Relaxed structures: KScHf2O6

In KScHf2O6, every Sc atom was replaced by La or Bi. Each began in the structure of KScHf2O6, and the atoms and the lattice relaxed within its symmetry.

KScHf2O6 (Pmm2), unstable to distortion according to a learned potential, relaxed in PBE (VASP):
{"group": "Pmm2", "cell": {"a": 4.064, "b": 8.268, "c": 4.178}, "sites": [["Hf", "2g", 0, 0.2542, 0.9207], ["K", "1d", 0.5, 0.5, 0.4242], ["O", "1a", 0, 0, 0.0229], ["O", "1b", 0, 0.5, 0.9442], ["O", "2g", 0, 0.2382, 0.4462], ["O", "2h", 0.5, 0.2076, 0.9657], ["Sc", "1c", 0.5, 0, 0.2236]]}

KBiHf2O6 (Pmm2), unstable to distortion according to a learned potential, relaxed in PBE (VASP):
{"group": "Pmm2", "cell": {"a": 4.119, "b": 8.343, "c": 4.183}, "sites": [["Bi", "1c", 0.5, 0, 0.2926], ["Hf", "2g", 0, 0.2572, 0.9164], ["K", "1d", 0.5, 0.5, 0.4175], ["O", "1a", 0, 0, 0.002], ["O", "1b", 0, 0.5, 0.9353], ["O", "2g", 0, 0.2422, 0.4395], ["O", "2h", 0.5, 0.2169, 0.9604]]}
